Computed properties of Ta2SnO6 (C2/m)

The starting structure is a calculated one from the Open Quantum Materials Database.

Method
Structure relaxed by HSE06 in our DFT code. Relaxed separately: r2SCAN (our DFT code), the machine-learned potential MACE-MPA-0 and r2SCAN+rVV10 (our DFT code).

Computing times, on virtual CPUs of a shared AMD EPYC server
Method | k-points | One run
HSE06 (our DFT code) | 7×7×4 | 82 s on 2 CPUs
HSE06 (VASP) | 4×4×2 | not given
r2SCAN (our DFT code) | 7×7×4 | 48 s on 1 CPU
r2SCAN+rVV10 (our DFT code) | 7×7×4 | 30 s on 1 CPU
HISS (our DFT code) | 4×4×2 | 48 s on 1 CPU
MACE-MPA-0 | n/a | under 1 s on 1 CPU
One run is the wall time to compute the 9-atom cell from scratch, at fixed geometry with those k-points, plus any analysis of its bands, orbitals and charges, which differs between methods. Semilocal runs correct the energies, forces and stresses of HSE06 (VASP) for a coarse k-mesh, and a single run's time leaves them out.

Structure
The crystal is monoclinic, C2/m (No. 12), with a = 10.016 Å, b = 3.850 Å, c = 7.524 Å, β = 115.2°. Its sites are O 4i (0.0138, 0, 0.676), 4i (0.2998, 0, 0.437), 4i (0.6727, 0, 0.139); Sn 2a (0, 0, 0); Ta 4i (0.1762, 0, 0.616). Ta has 6 O at 1.82 to 2.21 Å; Sn has 6 O at 2.50 Å.

Properties
Band gap (eV): HSE06 gives 3.40, r2SCAN gives 2.50, r2SCAN+rVV10 gives 2.37
Formation energy (eV/atom): HSE06 gives −2.498, r2SCAN gives −2.634, MACE-MPA-0 gives −2.650, r2SCAN+rVV10 gives −2.666
Volume per atom (Å³): HSE06 gives 14.59, r2SCAN gives 14.48, MACE-MPA-0 gives 14.95, r2SCAN+rVV10 gives 14.29
Bulk modulus (GPa): MACE-MPA-0 gives 106
Harmonic-mean electron mass (m_e): r2SCAN gives 0.969, r2SCAN+rVV10 gives 0.954
Harmonic-mean hole mass (m_e): r2SCAN gives 1.66, r2SCAN+rVV10 gives 1.57
Shear modulus (GPa): MACE-MPA-0 gives 46
Debye temperature from elasticity (K): MACE-MPA-0 gives 343
Highest TO phonon at Γ (cm⁻¹): MACE-MPA-0 gives 792

In HSE06 the gap is indirect; the conduction edge is mainly Ta d.

Stability
At 0 K, PBEsol in our DFT code finds it unstable, with imaginary vibration at the zone centre (down to 75i cm⁻¹).